Magnetic moments of NaSrV2F11 (I4/m)

The starting structure is that of LiBaZr2F11 (I4/m), with Zr replaced by V, Ba replaced by Sr, and Li replaced by Na.

VASP relaxed the atoms and the lattice in PBE+U, with PBE PAW potentials (F, Na_pv, V_pv, Sr_sv), a 520 eV cutoff, Gaussian smearing of 0.05 eV, U = 3.25 eV on V d and 4×4×4 k-points along the computed cell's own vectors. r2SCAN was run once at that geometry, with no U, from the same starting spins. The spins are collinear and spin–orbit coupling is left out, so no moment has an orbital part. An atom's moment is the part within a sphere round it, so the atoms' moments needn't add up to the cell's. In a test, such moments on V to Ni lay typically 0.2 to 0.4 μB from measured ordered moments. In a test, a search of spin orders like the one below ended with antiparallel spins for three in four known antiferromagnets, and with parallel ones for seven in eight ferromagnets.

Computing times, on virtual CPUs of a shared Intel Xeon server
Method | k-points | Work | Runs | Total CPU time
PBE+U (VASP) | 4×4×4 | 1 cell of 30 atoms, relaxed | 4 | 4.6 h
r2SCAN (VASP) | 4×4×4 | 1 cell of 30 atoms, fixed geometry | 1 | 2.2 h
A total includes any relaxation, mostly from another method's geometry, and further runs for band edges, spin states, other properties or references, whose cells and meshes can differ.

A machine-learned potential finds that the relaxed structure, once disturbed, distorts and gains about 42 meV per atom or more. The PBE+U formation energy is against the pure elements, each relaxed by the same method but with no U on V. It includes the fitted corrections of Wang et al. (2021) that the Materials Project uses: −0.462 eV for each F and −1.700 eV for each V. In a test on known compounds, such values lay typically 0.05 eV per atom from measured enthalpies, and over 0.18 in one case of ten. It doesn't show whether the crystal is stable against other compounds.

Property | Method and value
Net spin moment of the 30-atom cell | PBE+U gives 4.00 μB, r2SCAN gives 3.99 μB
Formation energy | PBE+U gives −3.165 eV/atom
Volume | PBE+U gives 11.79 Å³ per atom

In PBE+U the state given has parallel spins, and a gap at the computed k-points. Its spins started with sizes of 3 μB on V. The crystal was first relaxed from a start with parallel spins, and two other patterns of signs were then tried at that geometry. The first state is the one given. The nearest other had antiparallel spins that cancel, and lay within 1 meV per atom of V of it, above or below. So small a difference leaves the true order open. The relaxation kept the symmetry of the atoms and their starting spins. Any distortions of under 0.02 Å were then averaged out.

The crystal is tetragonal, I4/m (No. 87), with a = 7.978 Å, c = 11.114 Å. These and the sites are of the conventional cell, and the computed one has 30 atoms.

Element | Site | Position | Spin moment in PBE+U (μB) | Spin moment in r2SCAN (μB)
F | 16i | 0.2102, 0.0649, 0.3970 | −0.02 | −0.02
F | 8h | 0.1195, 0.1903, 0 | 0.00 | 0.00
F | 16i | 0.3086, 0.1341, 0.1544 | −0.02 | −0.02
F | 4c | 0, 1/2, 0 | 0.00 | 0.00
Na | 4d | 0, 1/2, 1/4 | 0.00 | 0.00
V | 8h | 0.3596, 0.2254, 0 | 1.04 | 1.02
Sr | 4e | 0, 0, 0.1755 | 0.00 | 0.00